Tetragonal Ge2HfSnO6 from first principles

Ge2HfSnO6 was built from Pb2HfSnO6 (P4/m; itself made from SrHfO3 by substitution) by replacing Pb by Ge.

How was it computed?
We optimised the atoms and lattice with plane-wave PBEsol in GPAW, keeping the symmetry. We then ran mBJ (VASP) on the result. For comparison we relaxed it with the machine-learned potential MACE-MPA-0.

Computing times, on virtual CPUs of a shared server
Method | k-points | One run
PBEsol (GPAW) | 5×5×6 | 2.7 min on 2 CPUs
mBJ (VASP) | 5×5×6 | not given
MACE-MPA-0 | n/a | under 1 s on 1 CPU
One run is the wall time to compute the 10-atom cell from scratch, at fixed geometry with those k-points, plus any analysis of its bands, orbitals and charges, which differs between methods.

A machine-learned potential finds that this structure, once disturbed, distorts and gains at least 175 meV per atom.

Where are the atoms?
The crystal is tetragonal (P4/m). Its primitive cell in JSON:
{"lattice_angstrom": [[-5.5498, 0.0, 0.0], [0.0, -5.5498, 0.0], [0.0, 0.0, 4.0699]], "species": ["O", "O", "O", "O", "O", "O", "Sn", "Hf", "Ge", "Ge"], "fractional": [[0.6737, 0.1702, 0.5], [0.8298, 0.6737, 0.5], [0.0, 0.0, 0.0], [0.5, 0.5, 0.0], [0.1702, 0.3263, 0.5], [0.3263, 0.8298, 0.5], [0.0, 0.0, 0.5], [0.5, 0.5, 0.5], [0.0, 0.5, 0.0], [0.5, 0.0, 0.0]]}

What does the calculation predict?
Property | PBEsol | mBJ | MACE-MPA-0
Band gap (eV) | 1.57 | 2.37 | n/a
Formation energy (eV/atom) | −1.760 | n/a | −1.873
Volume per atom (Å³) | 12.54 | n/a | 12.87
Bulk modulus (GPa) | n/a | n/a | 158

In PBEsol the gap is indirect; the valence edge is mainly O p and Ge s; the conduction edge is mainly Ge p.

What is known of its stability?
At 0 K, MACE-MPA-0 finds it unstable, with imaginary vibration at the zone centre (down to 247i cm⁻¹).